Relaxed structures: Zn2Ge2PAs3

The Zn and Ge atoms of Zn2Ge2PAs3 were arranged in different patterns on the sites that they share. All patterns used one cell of 16 atoms with 8 of these sites, and the atoms and the lattice relaxed.

Zn2Ge2PAs3 (P1), C2 order, relaxed in r2SCAN (VASP):
16
Lattice="6.1965 -2.8129 0.003 3.6818 2.8133 5.0131 -2.515 -5.6261 5.0099" pbc="T T T"
Zn 4.352 -2.815 0.699
P 4.938 -1.418 2.51
Ge 3.101 -0.081 3.114
As 1.21 -1.465 3.765
Zn 5.53 -2.817 4.319
As 3.681 -4.283 5.012
As 3.681 1.343 5.012
Zn 1.838 -2.815 5.709
As -0.043 -4.276 6.256
As 6.154 -1.463 6.26
Ge 4.26 -5.708 6.91
Ge 4.26 -0.082 6.91
P 2.424 -1.418 7.52
Ge 6.782 -2.894 8.127
As 4.891 -4.278 8.778
Zn 3.015 -2.817 9.329

Zn2Ge2PAs3 (P1), C2 order, relaxed in PBEsol (GPAW):
16
Lattice="6.1906 -2.8065 0.0086 3.6827 2.8065 5.005 -2.5082 -5.6136 4.9969" pbc="T T T"
Zn 4.348 -2.809 0.705
P 4.937 -1.428 2.507
Ge 3.099 -0.082 3.112
As 1.204 -1.463 3.774
Zn 5.525 -2.809 4.309
As 3.683 -4.258 5.005
As 3.683 1.356 5.005
Zn 1.84 -2.81 5.702
As -0.029 -4.27 6.228
As 6.161 -1.463 6.236
Ge 4.266 -5.695 6.899
Ge 4.266 -0.082 6.899
P 2.429 -1.428 7.503
Ge 6.782 -2.889 8.117
As 4.886 -4.27 8.78
Zn 3.017 -2.81 9.305

Zn2Ge2PAs3 (Fmm2), relaxed in r2SCAN (VASP):
{"group": "Fmm2", "cell": {"a": 7.85, "b": 7.898, "c": 11.264}, "sites": [["As", "4a", 0, 0, 0.0064], ["As", "8b", 0.25, 0.25, 0.2476], ["Ge", "8d", 0.245, 0, 0.3772], ["P", "4a", 0, 0, 0.5006], ["Zn", "8c", 0, 0.2399, 0.6217]]}

Zn2Ge2PAs3 (Fmm2), relaxed in PBEsol (GPAW):
{"group": "Fmm2", "cell": {"a": 7.854, "b": 7.898, "c": 11.207}, "sites": [["As", "4a", 0, 0, 0.0077], ["As", "8b", 0.25, 0.25, 0.2464], ["Ge", "8d", 0.2451, 0, 0.3772], ["P", "4a", 0, 0, 0.5019], ["Zn", "8c", 0, 0.2398, 0.6216]]}

Zn2Ge2PAs3 (P1), P1 order, relaxed in r2SCAN (VASP):
16
Lattice="6.241 -2.7943 0.0169 3.746 2.8015 5.0192 -2.5112 -5.6173 5.0182" pbc="T T T"
Zn 0.545 -2.848 1.972
P 4.97 -1.407 2.518
Ge 3.048 -0.028 3.121
As 1.273 -1.465 3.762
Zn 5.697 -2.82 4.347
As 3.736 -4.207 5.043
As 3.799 1.319 5.038
Zn 1.872 -2.714 5.739
Ge 8.129 -0.059 5.665
As 0.02 -4.248 6.226
As 6.196 -1.426 6.313
Ge 4.347 -5.707 6.878
P 2.523 -1.427 7.546
Ge 6.996 -2.891 8.147
As 4.925 -4.202 8.783
Zn 2.98 -2.75 9.359

Zn2Ge2PAs3 (P1), P1 order, relaxed in PBEsol (GPAW):
16
Lattice="6.2216 -2.7838 0.0196 3.7386 2.7955 5.0096 -2.5088 -5.6131 5.0147" pbc="T T T"
Zn 0.535 -2.84 1.968
P 4.961 -1.413 2.526
Ge 3.046 -0.033 3.121
As 1.264 -1.479 3.768
Zn 5.676 -2.813 4.337
As 3.724 -4.184 5.038
As 3.806 1.314 5.036
Zn 1.866 -2.716 5.74
Ge 8.104 -0.056 5.655
As 0.032 -4.25 6.21
As 6.161 -1.422 6.295
Ge 4.333 -5.698 6.872
P 2.528 -1.432 7.532
Ge 6.965 -2.882 8.133
As 4.898 -4.187 8.776
Zn 2.968 -2.744 9.346

Zn2Ge2PAs3 (Amm2), relaxed in PBEsol (GPAW):
{"group": "Amm2", "cell": {"a": 7.955, "b": 7.881, "c": 11.171}, "sites": [["As", "2a", 0, 0, 0.3649], ["As", "2b", 0.5, 0, 0.8762], ["As", "8f", 0.2427, 0.2374, 0.1228], ["Ge", "4c", 0.2386, 0, 0.7409], ["Ge", "4e", 0.5, 0.2314, 0.506], ["P", "2a", 0, 0, 0.8705], ["P", "2b", 0.5, 0, 0.3741], ["Zn", "4c", 0.2575, 0, 0.2622], ["Zn", "4d", 0, 0.2453, 0.4847]]}
